Relaxed structures: In3AlN2P2

In In3AlN2P2, every P atom was replaced by As or Sb. Each began in the structure of In3AlN2P2, and the atoms and the lattice relaxed within its symmetry.

In3AlN2P2 (Pmm2), relaxed in r2SCAN (VASP):
{"group": "Pmm2", "cell": {"a": 3.692, "b": 7.654, "c": 5.292}, "sites": [["Al", "1c", 0.5, 0, 0.4484], ["In", "1d", 0.5, 0.5, 0.4691], ["In", "2g", 0, 0.2456, 0.0446], ["N", "1a", 0, 0, 0.288], ["N", "1b", 0, 0.5, 0.2419], ["P", "2h", 0.5, 0.2324, 0.7317]]}

In3AlN2P2 (Pmm2), relaxed in PBEsol (VASP):
{"group": "Pmm2", "cell": {"a": 3.673, "b": 7.63, "c": 5.286}, "sites": [["Al", "1c", 0.5, 0, 0.4443], ["In", "1d", 0.5, 0.5, 0.4707], ["In", "2g", 0, 0.2461, 0.046], ["N", "1a", 0, 0, 0.2865], ["N", "1b", 0, 0.5, 0.243], ["P", "2h", 0.5, 0.2316, 0.7317]]}

In3AlN2P2 (Pmm2), relaxed in r2SCAN-L (VASP):
{"group": "Pmm2", "cell": {"a": 3.685, "b": 7.665, "c": 5.313}, "sites": [["Al", "1c", 0.5, 0, 0.4499], ["In", "1d", 0.5, 0.5, 0.469], ["In", "2g", 0, 0.245, 0.045], ["N", "1a", 0, 0, 0.2892], ["N", "1b", 0, 0.5, 0.2408], ["P", "2h", 0.5, 0.232, 0.7305]]}

In3AlN2As2 (Pmm2), relaxed in r2SCAN (VASP):
{"group": "Pmm2", "cell": {"a": 3.709, "b": 7.817, "c": 5.442}, "sites": [["Al", "1c", 0.5, 0, 0.4366], ["As", "2h", 0.5, 0.2313, 0.7301], ["In", "1d", 0.5, 0.5, 0.4637], ["In", "2g", 0, 0.2474, 0.056], ["N", "1a", 0, 0, 0.2849], ["N", "1b", 0, 0.5, 0.2426]]}

In3AlN2As2 (Pmm2), relaxed in PBEsol (VASP):
{"group": "Pmm2", "cell": {"a": 3.642, "b": 7.823, "c": 5.489}, "sites": [["Al", "1c", 0.5, 0, 0.4307], ["As", "2h", 0.5, 0.2298, 0.7281], ["In", "1d", 0.5, 0.5, 0.467], ["In", "2g", 0, 0.2485, 0.0608], ["N", "1a", 0, 0, 0.2814], ["N", "1b", 0, 0.5, 0.2432]]}

In3AlN2As2 (Pmm2), relaxed in r2SCAN-L (VASP):
{"group": "Pmm2", "cell": {"a": 3.7, "b": 7.842, "c": 5.484}, "sites": [["Al", "1c", 0.5, 0, 0.4381], ["As", "2h", 0.5, 0.2311, 0.7288], ["In", "1d", 0.5, 0.5, 0.4628], ["In", "2g", 0, 0.2469, 0.057], ["N", "1a", 0, 0, 0.2861], ["N", "1b", 0, 0.5, 0.2413]]}

In3AlN2Sb2 (Pmm2), unstable to distortion according to a learned potential, relaxed in r2SCAN (VASP):
{"group": "Pmm2", "cell": {"a": 3.45, "b": 8.519, "c": 5.998}, "sites": [["Al", "1c", 0.5, 0, 0.4023], ["In", "1d", 0.5, 0.5, 0.4604], ["In", "2g", 0, 0.2545, 0.1031], ["N", "1a", 0, 0, 0.2645], ["N", "1b", 0, 0.5, 0.2384], ["Sb", "2h", 0.5, 0.2284, 0.7141]]}

In3AlN2Sb2 (Pmm2), unstable to distortion according to a learned potential, relaxed in PBEsol (VASP):
{"group": "Pmm2", "cell": {"a": 3.286, "b": 8.63, "c": 6.161}, "sites": [["Al", "1c", 0.5, 0, 0.395], ["In", "1d", 0.5, 0.5, 0.4634], ["In", "2g", 0, 0.2556, 0.1212], ["N", "1a", 0, 0, 0.2513], ["N", "1b", 0, 0.5, 0.2363], ["Sb", "2h", 0.5, 0.2264, 0.7058]]}

In3AlN2As2 (Pmm2), held on the lattice of In3AlN2P2, relaxed in r2SCAN (VASP):
{"group": "Pmm2", "cell": {"a": 3.692, "b": 7.656, "c": 5.291}, "sites": [["Al", "1c", 0.5, 0, 0.4316], ["As", "2h", 0.5, 0.2295, 0.7312], ["In", "1d", 0.5, 0.5, 0.4645], ["In", "2g", 0, 0.2472, 0.056], ["N", "1a", 0, 0, 0.2859], ["N", "1b", 0, 0.5, 0.2436]]}

In3AlN2As2 (Pmm2), held on the lattice of In3AlN2P2, relaxed in PBEsol (VASP):
{"group": "Pmm2", "cell": {"a": 3.673, "b": 7.63, "c": 5.286}, "sites": [["Al", "1c", 0.5, 0, 0.4237], ["As", "2h", 0.5, 0.2271, 0.7311], ["In", "1d", 0.5, 0.5, 0.4678], ["In", "2g", 0, 0.2484, 0.0584], ["N", "1a", 0, 0, 0.2836], ["N", "1b", 0, 0.5, 0.246]]}

In3AlN2As2 (Pmm2), held on the lattice of In3AlN2P2, relaxed in r2SCAN-L (VASP):
{"group": "Pmm2", "cell": {"a": 3.685, "b": 7.666, "c": 5.313}, "sites": [["Al", "1c", 0.5, 0, 0.4326], ["As", "2h", 0.5, 0.2293, 0.7302], ["In", "1d", 0.5, 0.5, 0.4637], ["In", "2g", 0, 0.2465, 0.0569], ["N", "1a", 0, 0, 0.2871], ["N", "1b", 0, 0.5, 0.2423]]}
